Relaxed structures: AlIn3Se8

In AlIn3Se8, every Se atom was replaced by S or Te. Each began in the structure of AlIn3Se8, and the atoms and the lattice relaxed within its symmetry.

AlIn3S8 (Cm), relaxed in rVV10:
{"group": "Cm", "cell": {"a": 21.262, "b": 3.726, "c": 6.973, "beta": 101.99}, "sites": [["Al", "2a", 0.3739, 0.5, 0.8905], ["In", "2a", 0.1252, 0, 0.1027], ["In", "2a", 0.1264, 0.5, 0.6033], ["In", "2a", 0.3756, 0, 0.3985], ["S", "2a", 0.0658, 0, 0.385], ["S", "2a", 0.0663, 0.5, 0.883], ["S", "2a", 0.2077, 0.5, 0.2942], ["S", "2a", 0.2089, 0, 0.7966], ["S", "2a", 0.2953, 0.5, 0.2026], ["S", "2a", 0.2993, 0, 0.7201], ["S", "2a", 0.4253, 0, 0.0881], ["S", "2a", 0.4303, 0.5, 0.6356]]}

AlIn3Te8 (Cm), relaxed in rVV10:
{"group": "Cm", "cell": {"a": 24.184, "b": 4.26, "c": 7.896, "beta": 105.52}, "sites": [["Al", "2a", 0.1205, 0, 0.1143], ["In", "2a", 0.1233, 0.5, 0.6092], ["In", "2a", 0.3764, 0.5, 0.8876], ["In", "2a", 0.38, 0, 0.3926], ["Te", "2a", 0.0594, 0, 0.36], ["Te", "2a", 0.0639, 0.5, 0.8932], ["Te", "2a", 0.1962, 0.5, 0.3033], ["Te", "2a", 0.202, 0, 0.8235], ["Te", "2a", 0.2953, 0, 0.6777], ["Te", "2a", 0.2968, 0.5, 0.1849], ["Te", "2a", 0.4423, 0, 0.1242], ["Te", "2a", 0.4437, 0.5, 0.6294]]}

AlIn3Te8 (C2/m), held on the lattice of AlIn3Se8, relaxed in r2SCAN+D3(BJ):
{"group": "C2/m", "cell": {"a": 22.472, "b": 3.837, "c": 7.153, "beta": 101.3}, "sites": [["Al", "2a", 0, 0, 0], ["In", "2d", 0, 0.5, 0.5], ["In", "4i", 0.2474, 0.5, 0.7405], ["Te", "4i", 0.0689, 0.5, 0.2122], ["Te", "4i", 0.0726, 0, 0.7453], ["Te", "4i", 0.1715, 0, 0.5105], ["Te", "4i", 0.1757, 0.5, 0.0208]]}

AlIn3Te8 (C2/m), held on the lattice of AlIn3Se8, relaxed in rVV10:
{"group": "C2/m", "cell": {"a": 22.439, "b": 3.915, "c": 7.362, "beta": 103.15}, "sites": [["Al", "2a", 0, 0, 0], ["In", "2d", 0, 0.5, 0.5], ["In", "4i", 0.2472, 0.5, 0.7382], ["Te", "4i", 0.0695, 0.5, 0.2164], ["Te", "4i", 0.0735, 0, 0.7522], ["Te", "4i", 0.1699, 0, 0.5034], ["Te", "4i", 0.1752, 0.5, 0.0141]]}
